Computed properties of Cs2ThBrCl4I (I4mm)

Cs2ThBrCl4I was modelled from Cs2ThBr5I (I4mm) by replacing 80% of the Br by Cl in an ordered pattern.

Structure relaxed by r2SCAN in our DFT code. Also run on that structure: the hybrid HSE06 (VASP). Relaxed separately: PBEsol (our DFT code) and the machine-learned potential MACE-MPA-0.

Computing times, on virtual CPUs of a shared AMD EPYC server
Method | k-points | One run
r2SCAN (our DFT code) | 4×4×4 | 58 s on 1 CPU
PBEsol (our DFT code) | 4×4×4 | 37 s on 1 CPU
HISS (our DFT code) | 2×2×2 | 64 s on 1 CPU
HSE06 (VASP) | 2×2×2 | not given
MACE-MPA-0 | n/a | under 1 s on 1 CPU
One run is the wall time to compute the 9-atom cell from scratch, at fixed geometry with those k-points, plus any analysis of its bands, orbitals and charges, which differs between methods.

Spin-orbit coupling is left out of the properties listed below, though the crystal holds I and Th. The formation energy's elemental references include the Br2 molecule and the I2 molecule.

Property | r2SCAN | HSE06 | PBEsol | MACE-MPA-0
Band gap (eV) | 4.29 | 5.11 | 3.91 | n/a
Formation energy (eV/atom) | −2.326 | n/a | −2.072 | −2.139
Volume per atom (Å³) | 39.24 | n/a | 37.50 | 42.41
Harmonic-mean hole mass (m_e) | 1.35 | n/a | 1.20 | n/a
Mean electronic permittivity | 2.80 | n/a | 3.06 | n/a

In r2SCAN the gap is direct; the valence edge is mainly I p; the conduction edge is mainly Th f.

At 0 K, r2SCAN finds it unstable, with imaginary vibration at the zone centre (down to 29i cm⁻¹).

The crystal is tetragonal (I4mm). Its primitive cell in extended XYZ format, in Å:
9
Lattice="-3.9671 5.6099 -3.9671 3.9671 5.6099 3.9671 3.9671 -5.6099 -3.9671" pbc="T T T"
Br 0 11.184 0
Cl 1.891 2.875 -1.891
Cl -1.891 2.875 -1.891
Cl 2.076 -2.735 -2.076
Cl 1.891 2.875 1.891
I 0 5.914 0
Cs 3.967 5.559 0
Cs 0 5.559 -3.967
Th 0 2.815 0

Th has 1 Br at 2.85, 4 Cl at 2.68 and 1 I at 3.10 Å.